Relaxed structures: Mg3Sn2ZnO6

In Mg3Sn2ZnO6, one O atom in 24 (next to 1 Mg and 3 Sn) was replaced by N, F or Se. All runs used one cell of 48 atoms, in which the atoms and the lattice relaxed.

N substituting for O (next to 1 Mg and 3 Sn) in Mg3Sn2ZnO6 (Pm), 1 in 24, spin-polarized, relaxed in rVV10:
48
Lattice="0 8.4073 0 7.3564 -4.2037 -1.5097 -1.9787 0 -9.9338" pbc="T T T"
Sn 2.95 -2.102 -10.809
Sn 3.008 2.102 -10.847
O 2.1 0.021 -10.558
O 2.1 4.183 -10.558
Sn -0.667 2.102 -10.134
Sn -0.7 6.305 -10.085
O -1.602 0.005 -9.843
O -1.602 4.198 -9.843
O 2.467 -2.102 -8.502
Zn 2.366 0.016 -8.499
Zn 2.366 4.188 -8.499
O 2.479 2.102 -8.446
Mg 4.483 -2.102 -7.981
O 4.44 -0.003 -7.98
Mg 4.481 2.102 -7.965
O 4.44 4.207 -7.98
Zn -1.323 0.008 -7.777
Zn -1.323 4.196 -7.777
O -1.203 2.102 -7.716
O -1.216 6.305 -7.713
O 0.756 -0.005 -7.228
Mg 0.791 2.102 -7.216
O 0.756 4.209 -7.228
Mg 0.785 6.305 -7.221
O 4.898 -2.102 -5.971
Mg 4.861 0.003 -5.995
O 4.902 2.102 -5.959
Mg 4.861 4.201 -5.995
Mg 1.177 0.003 -5.241
O 1.207 2.102 -5.21
Mg 1.177 4.201 -5.241
O 1.215 6.305 -5.214
O 3.178 0.009 -4.771
O 3.178 4.195 -4.771
Mg 3.271 -2.102 -4.729
Mg 3.264 2.102 -4.702
O -0.49 0 -3.992
O -0.49 4.203 -3.992
Mg -0.406 2.102 -3.95
Mg -0.404 6.305 -3.949
Sn 6.344 0 -3.156
Sn 6.344 4.204 -3.156
O 3.619 2.102 -2.676
N 3.612 -2.102 -2.613
Sn 2.727 -0.054 -2.406
Sn 2.727 4.258 -2.406
O -0.105 2.102 -1.918
O -0.075 6.305 -1.923

N substituting for O (next to 1 Mg and 3 Sn) in Mg3Sn2ZnO6 (Pm), 1 in 24, spin-polarized, relaxed in r2SCAN+D3(BJ):
48
Lattice="0 8.2223 0 7.4086 -4.1111 -1.499 -1.9285 0 -9.5504" pbc="T T T"
Sn 3.076 2.056 -10.463
Sn 3.004 -2.056 -10.414
O 2.19 0.029 -10.186
O 2.19 4.082 -10.186
Sn -0.628 2.056 -9.761
Sn -0.651 6.167 -9.709
O -1.54 0.006 -9.484
O -1.54 4.105 -9.484
O 2.55 -2.056 -8.197
Zn 2.455 0.019 -8.166
Zn 2.455 4.092 -8.166
O 2.559 2.056 -8.134
Mg 4.566 -2.056 -7.745
O 4.516 -0.004 -7.741
Mg 4.56 2.056 -7.731
O 4.516 4.115 -7.741
Zn -1.266 0.005 -7.459
Zn -1.266 4.106 -7.459
O -1.158 2.056 -7.427
O -1.168 6.167 -7.41
O 0.802 -0.004 -7.004
Mg 0.836 2.056 -6.996
O 0.802 4.115 -7.004
Mg 0.833 6.167 -7.002
O 4.966 -2.056 -5.758
Mg 4.93 0.002 -5.768
Mg 4.93 4.109 -5.768
O 4.971 2.056 -5.747
Mg 1.212 0.003 -5.029
O 1.241 2.056 -5.009
Mg 1.212 4.108 -5.029
O 1.252 6.167 -5.017
Mg 3.303 -2.056 -4.596
O 3.211 0.01 -4.623
Mg 3.297 2.056 -4.573
O 3.211 4.101 -4.623
O -0.473 0 -3.837
Mg -0.395 2.056 -3.811
O -0.473 4.111 -3.837
Mg -0.39 6.167 -3.818
Sn 6.413 0.008 -3.058
Sn 6.413 4.103 -3.058
O 3.643 2.056 -2.574
N 3.628 -2.056 -2.519
Sn 2.784 -0.048 -2.324
Sn 2.784 4.159 -2.324
O -0.121 2.056 -1.804
O -0.068 6.167 -1.82

F substituting for O (next to 1 Mg and 3 Sn) in Mg3Sn2ZnO6 (Pm), 1 in 24, relaxed in rVV10:
48
Lattice="0 8.5235 0 7.035 -4.2618 -1.2375 -2.3609 0 -10.4743" pbc="T T T"
Sn 2.101 -2.131 -10.844
Sn 2.301 2.131 -10.802
Sn -1.082 2.131 -10.674
O 1.495 0.075 -10.484
O 1.495 4.186 -10.484
O -1.959 -0.016 -10.386
O -1.959 4.278 -10.386
O 2.118 -2.131 -8.601
Zn 2.044 0.008 -8.56
Zn 2.044 4.254 -8.56
O 2.158 2.131 -8.536
Zn -1.542 -0.017 -8.344
O -1.436 2.131 -8.336
Zn -1.542 4.279 -8.344
O -1.442 6.393 -8.3
Mg 4.111 -2.131 -8.133
O 4.077 -0.007 -8.088
Mg 4.131 2.131 -8.091
O 4.077 4.268 -8.088
Mg 0.406 2.131 -7.451
Mg 0.4 6.393 -7.452
O 0.36 -0.002 -7.397
O 0.36 4.263 -7.397
O 4.477 -2.131 -6.141
Mg 4.451 -0.005 -6.096
O 4.487 2.131 -6.11
Mg 4.451 4.267 -6.096
Mg 0.756 0.002 -5.423
O 0.786 2.131 -5.441
Mg 0.756 4.26 -5.423
O 0.79 6.393 -5.433
Mg 2.782 -2.131 -5.05
O 2.735 -0.005 -4.97
Mg 2.786 2.131 -5.03
O 2.735 4.267 -4.97
O -0.739 0.004 -4.02
Mg -0.666 2.131 -4.009
O -0.739 4.258 -4.02
Mg -0.659 6.393 -3.994
F 3.559 -2.131 -3.288
O 3.269 2.131 -3.103
Sn 5.956 -0.023 -2.854
Sn 5.956 4.285 -2.854
Sn 2.755 0.128 -2.625
Sn 2.755 4.134 -2.625
O -0.232 2.131 -1.979
O -0.224 6.393 -1.975
Sn 1.257 6.393 -0.29

F substituting for O (next to 1 Mg and 3 Sn) in Mg3Sn2ZnO6 (Pm), 1 in 24, relaxed in r2SCAN+D3(BJ):
48
Lattice="0 8.308 0 6.9838 -4.154 -1.1568 -2.4212 0 -10.2313" pbc="T T T"
Sn 1.864 -2.077 -10.461
Sn 1.929 2.077 -10.414
O -1.986 0.006 -10.225
O -1.986 4.148 -10.225
O 1.275 0.019 -9.994
O 1.275 4.135 -9.994
O -1.443 2.077 -8.269
O 2.024 -2.077 -8.224
Zn -1.528 -0.011 -8.214
Zn 1.968 -0.003 -8.182
O 2.039 2.077 -8.181
Zn -1.528 4.165 -8.214
Zn 1.968 4.157 -8.182
O -1.446 6.231 -8.246
Mg 4.03 -2.077 -8.021
O 4.006 0 -7.965
Mg 4.041 2.077 -7.998
O 4.006 4.154 -7.965
Mg 0.282 2.077 -7.186
Mg 0.285 6.231 -7.187
O 0.224 -0.002 -7.103
O 0.224 4.156 -7.103
O 4.495 -2.077 -6.076
Mg 4.46 -0.004 -6.004
O 4.499 2.077 -6.049
Mg 4.46 4.158 -6.004
Mg 0.723 0 -5.177
O 0.744 2.077 -5.209
Mg 0.723 4.154 -5.177
O 0.756 6.231 -5.198
Mg 2.754 2.077 -5.05
Mg 2.76 -2.077 -5.044
O 2.73 -0.009 -4.94
O 2.73 4.163 -4.94
O -0.793 0.003 -3.801
Mg -0.729 2.077 -3.838
O -0.793 4.151 -3.801
Mg -0.72 6.231 -3.827
F 3.676 -2.077 -3.377
O 3.321 2.077 -3.195
Sn 2.854 0.131 -2.666
Sn 2.854 4.023 -2.666
Sn 5.876 -0.012 -2.648
Sn 5.876 4.166 -2.648
O -0.285 2.077 -1.828
O -0.302 6.231 -1.822
Sn 1.269 2.077 -0.284
Sn 1.267 6.231 -0.328

Se substituting for O (next to 1 Mg and 3 Sn) in Mg3Sn2ZnO6 (Pm), 1 in 24, relaxed in rVV10:
48
Lattice="0 8.3933 0 7.3954 -4.1966 -1.464 -2.1097 0 -10.2482" pbc="T T T"
Sn 3.001 2.098 -10.892
Sn 2.996 -2.098 -10.766
O 1.99 0.082 -10.701
O 1.99 4.115 -10.701
Sn -0.884 2.098 -10.367
Sn -0.793 6.295 -10.433
O -1.745 -0.008 -10.102
O -1.745 4.204 -10.102
Zn 2.31 0.019 -8.592
O 2.468 2.098 -8.597
Zn 2.31 4.178 -8.592
O 2.408 -2.098 -8.519
O 4.429 -0.003 -8.171
O 4.429 4.199 -8.171
Mg 4.511 -2.098 -8.15
Zn -1.41 -0.013 -8.052
Mg 4.489 2.098 -8.1
Zn -1.41 4.21 -8.052
O -1.281 2.098 -8.037
O -1.324 6.295 -8.002
O 0.632 0.012 -7.415
Mg 0.681 2.098 -7.389
O 0.632 4.185 -7.415
Mg 0.626 6.295 -7.412
O 4.898 -2.098 -6.192
Mg 4.839 0.005 -6.144
O 4.917 2.098 -6.118
Mg 4.839 4.192 -6.144
Mg 1.055 0.024 -5.393
O 1.047 2.098 -5.36
Mg 1.055 4.173 -5.393
O 1.021 6.295 -5.427
Mg 3.049 -2.098 -5.29
O 3.056 0.016 -5.165
O 3.056 4.181 -5.165
Mg 3.179 2.098 -4.948
O -0.57 0.005 -4.054
O -0.57 4.192 -4.054
Mg -0.504 2.098 -4.014
Mg -0.466 6.295 -4.042
Sn 6.374 0.048 -3.162
Sn 6.374 4.149 -3.162
Se 3.937 -2.098 -2.939
O 3.684 2.098 -2.883
Sn 2.687 0.242 -2.261
Sn 2.687 3.955 -2.261
O 0.031 6.295 -2.006
O -0.144 2.098 -1.928
